Tetragonal IrCo6Al from first principles

IrCo6Al was built from IrCu6Al (P4/mmm; itself made from Cu3Al by substitution) by replacing Cu by Co.

Method
Structure relaxed by PBE in the program GPAW. Also run on that structure: LDA (VASP). Relaxed separately: the machine-learned potential SevenNet-0 and r2SCAN (VASP).

Computing times, on virtual CPUs of a shared server
Method | k-points | One run
PBE (GPAW) | 9×9×5 | 2.6 min on 6 CPUs
LDA (VASP) | 9×9×5 | not given
r2SCAN (VASP) | 9×9×5 | not given
SevenNet-0 | n/a | under 1 s on 1 CPU
One run is the wall time to compute the 8-atom cell from scratch, at fixed geometry with those k-points, plus any analysis of its bands, orbitals and charges, which differs between methods.

The density of states is a broadened average over interpolated bands, and can be 20% or more from the value at the Fermi level itself. The spins were started parallel, and another order may lie lower.

Structure
Tetragonal, P4/mmm (No. 123), with a = 3.599 Å, c = 7.230 Å
Al 1d (1/2, 1/2, 1/2)
Co 1b (0, 0, 1/2), 4i (0, 1/2, 0.251), 1c (1/2, 1/2, 0)
Ir 1a (0, 0, 0)

Properties
Property | Method and value
Formation energy (eV/atom) | PBE gives −0.069, SevenNet-0 gives −0.100
Spin moment per atom (μB) | PBE gives 1.12, r2SCAN gives 1.42, LDA gives 0.79
Volume per atom (Å³) | PBE gives 11.71, SevenNet-0 gives 11.48
Bulk modulus (GPa) | SevenNet-0 gives 195
Density of states at E_F (states/eV per atom) | PBE gives 1.61, r2SCAN gives 0.59, LDA gives 1.69

It has no band gap in PBE, and the states at the Fermi level are mainly Co d.

Stability
At 0 K, SevenNet-0 finds no imaginary vibration in a supercell of 32 atoms.